Crystal record: Mg2TaCu (I4/mmm)

Mg2TaCu was built from Mg2ZrCu (I4/mmm) by replacing Zr by Ta.

Method
r2SCAN: meta-GGA DFT (our DFT code), gave the structure
HSE06: hybrid DFT (our DFT code), relaxed for itself

Computing times, on virtual CPUs of a shared AMD EPYC server
Method | k-points | One run
r2SCAN (our DFT code) | 8×8×8 | 71 s on 1 CPU
r2SCAN+SOC (our DFT code) | 8×8×8 | 73 s on 2 CPUs
r2SCAN-L (VASP) | 8×8×8 | not given
HSE06 (our DFT code) | 7×7×7 | 54 s on 8 CPUs
One run is the wall time to compute the 8-atom cell from scratch, at fixed geometry with those k-points, plus any analysis of its bands, orbitals and charges, which differs between methods.

The resistivity is only the part that phonons cause in a perfect, ordered crystal, by the Boltzmann equation with harmonic phonons and no thermal expansion. In tests, half of 74 compounds measured 1.1 to 2 times r2SCAN's value, or 1.2 to 2.1 times PBEsol's, in part from their defects. A quarter measured more, carbides often several times as much, and a few about a third less than was computed. Spin-orbit coupling is left out, and can matter with Ta: in tests with Ta, W, Re, Ir and Pt, leaving it out put the resistivity 4 to 36% low. The mean over directions is the inverse of the mean conductivity, and is near a polycrystal's value. HSE06 tends to make a metal's bands too wide and its moments too large, so a GGA is often nearer to measurement.

Structure
The crystal is tetragonal (I4/mmm). Its primitive cell in POSCAR format:
Mg2TaCu
1.0
0 -4.2995 0
-4.2995 0 0
2.1497 -2.1497 -7.4213
Mg Cu Ta
4 2 2
Direct
0.5 0 0
0 0.5 0
0.143 0.857 0.714
0.857 0.143 0.286
0.75 0.75 0.5
0.25 0.25 0.5
0.3557 0.6443 0.2887
0.6443 0.3557 0.7113

Properties
Property | Method and value
Formation energy (eV/atom) | r2SCAN gives 0.285, HSE06 gives 0.317
Volume per atom (Å³) | r2SCAN gives 17.15, HSE06 gives 17.23
Resistivity from phonons at 300 K (mean over directions), in μΩ cm | r2SCAN gives 36.0

It has no band gap in r2SCAN, and the states at the Fermi level are mainly Ta d. It has none in HSE06 either. The force field EAM disagrees on the volume per atom, giving 18.50 Å³.

Stability
At 0 K, r2SCAN finds no imaginary vibration in a supercell of 216 atoms. In r2SCAN it is unstable against its elements.